Relaxed structures: ScPtNiZn

In ScPtNiZn, a fraction x of the Zn atoms was replaced by In. Every composition used one cell of 8 atoms with 2 of these sites, and the atoms and the lattice relaxed.

ScPtNiZn (F222), relaxed in r2SCAN (our DFT code):
{"group": "F222", "cell": {"a": 5.677, "b": 5.682, "c": 7.243}, "sites": [["Ni", "4c", 0.25, 0.25, 0.25], ["Pt", "4d", 0.25, 0.25, 0.75], ["Sc", "4a", 0, 0, 0], ["Zn", "4b", 0, 0, 0.5]]}

ScPtNiZn (F222), relaxed in PBEsol (our DFT code):
{"group": "F222", "cell": {"a": 5.617, "b": 5.621, "c": 7.259}, "sites": [["Ni", "4c", 0.25, 0.25, 0.25], ["Pt", "4d", 0.25, 0.25, 0.75], ["Sc", "4a", 0, 0, 0], ["Zn", "4b", 0, 0, 0.5]]}

ScPtNiZn (F222), relaxed in optPBE-vdW (VASP):
{"group": "F222", "cell": {"a": 5.74, "b": 5.745, "c": 7.353}, "sites": [["Ni", "4c", 0.25, 0.25, 0.25], ["Pt", "4d", 0.25, 0.25, 0.75], ["Sc", "4a", 0, 0, 0], ["Zn", "4b", 0, 0, 0.5]]}

ScPtNiZn (F222), relaxed in r2SCAN+rVV10 (our DFT code):
{"group": "F222", "cell": {"a": 5.652, "b": 5.656, "c": 7.224}, "sites": [["Ni", "4c", 0.25, 0.25, 0.25], ["Pt", "4d", 0.25, 0.25, 0.75], ["Sc", "4a", 0, 0, 0], ["Zn", "4b", 0, 0, 0.5]]}

ScPtNiZn (F222), relaxed in HSE06 (our DFT code):
{"group": "F222", "cell": {"a": 5.709, "b": 5.712, "c": 7.23}, "sites": [["Ni", "4c", 0.25, 0.25, 0.25], ["Pt", "4d", 0.25, 0.25, 0.75], ["Sc", "4a", 0, 0, 0], ["Zn", "4b", 0, 0, 0.5]]}

ScPtNiZn (F222), relaxed in HISS (our DFT code):
{"group": "F222", "cell": {"a": 5.705, "b": 5.708, "c": 7.182}, "sites": [["Ni", "4c", 0.25, 0.25, 0.25], ["Pt", "4d", 0.25, 0.25, 0.75], ["Sc", "4a", 0, 0, 0], ["Zn", "4b", 0, 0, 0.5]]}

Sc2Pt2Ni2ZnIn (P-4m2), relaxed in PBEsol (our DFT code):
{"group": "P-4m2", "cell": {"a": 4.44, "c": 6.214}, "sites": [["In", "1b", 0.5, 0.5, 0], ["Ni", "2g", 0, 0.5, 0.264], ["Pt", "2g", 0, 0.5, 0.7377], ["Sc", "1a", 0, 0, 0], ["Sc", "1c", 0.5, 0.5, 0.5], ["Zn", "1d", 0, 0, 0.5]]}

Sc2Pt2Ni2ZnIn (P-4m2), relaxed in optPBE-vdW (VASP):
{"group": "P-4m2", "cell": {"a": 4.525, "c": 6.319}, "sites": [["In", "1b", 0.5, 0.5, 0], ["Ni", "2g", 0, 0.5, 0.2632], ["Pt", "2g", 0, 0.5, 0.7381], ["Sc", "1a", 0, 0, 0], ["Sc", "1c", 0.5, 0.5, 0.5], ["Zn", "1d", 0, 0, 0.5]]}

Sc2Pt2Ni2ZnIn (P-4m2), relaxed in r2SCAN+rVV10 (our DFT code):
{"group": "P-4m2", "cell": {"a": 4.445, "c": 6.241}, "sites": [["In", "1b", 0.5, 0.5, 0], ["Ni", "2g", 0, 0.5, 0.2637], ["Pt", "2g", 0, 0.5, 0.738], ["Sc", "1a", 0, 0, 0], ["Sc", "1c", 0.5, 0.5, 0.5], ["Zn", "1d", 0, 0, 0.5]]}

Sc2Pt2Ni2ZnIn (P-4m2), relaxed in HSE06 (our DFT code):
{"group": "P-4m2", "cell": {"a": 4.485, "c": 6.249}, "sites": [["In", "1b", 0.5, 0.5, 0], ["Ni", "2g", 0, 0.5, 0.2625], ["Pt", "2g", 0, 0.5, 0.7397], ["Sc", "1a", 0, 0, 0], ["Sc", "1c", 0.5, 0.5, 0.5], ["Zn", "1d", 0, 0, 0.5]]}

Sc2Pt2Ni2ZnIn (P-4m2), relaxed in HISS (our DFT code):
{"group": "P-4m2", "cell": {"a": 4.468, "c": 6.245}, "sites": [["In", "1b", 0.5, 0.5, 0], ["Ni", "2g", 0, 0.5, 0.2617], ["Pt", "2g", 0, 0.5, 0.7405], ["Sc", "1a", 0, 0, 0], ["Sc", "1c", 0.5, 0.5, 0.5], ["Zn", "1d", 0, 0, 0.5]]}

ScPtNiIn (I-4m2), relaxed in r2SCAN (our DFT code):
{"group": "I-4m2", "cell": {"a": 4.526, "c": 6.411}, "sites": [["In", "2b", 0, 0, 0.5], ["Ni", "2c", 0, 0.5, 0.25], ["Pt", "2d", 0, 0.5, 0.75], ["Sc", "2a", 0, 0, 0]]}

ScPtNiIn (I-4m2), relaxed in PBEsol (our DFT code):
{"group": "I-4m2", "cell": {"a": 4.498, "c": 6.372}, "sites": [["In", "2b", 0, 0, 0.5], ["Ni", "2c", 0, 0.5, 0.25], ["Pt", "2d", 0, 0.5, 0.75], ["Sc", "2a", 0, 0, 0]]}

ScPtNiIn (I-4m2), relaxed in optPBE-vdW (VASP):
{"group": "I-4m2", "cell": {"a": 4.578, "c": 6.487}, "sites": [["In", "2b", 0, 0, 0.5], ["Ni", "2c", 0, 0.5, 0.25], ["Pt", "2d", 0, 0.5, 0.75], ["Sc", "2a", 0, 0, 0]]}

ScPtNiIn (I-4m2), relaxed in r2SCAN+rVV10 (our DFT code):
{"group": "I-4m2", "cell": {"a": 4.509, "c": 6.385}, "sites": [["In", "2b", 0, 0, 0.5], ["Ni", "2c", 0, 0.5, 0.25], ["Pt", "2d", 0, 0.5, 0.75], ["Sc", "2a", 0, 0, 0]]}
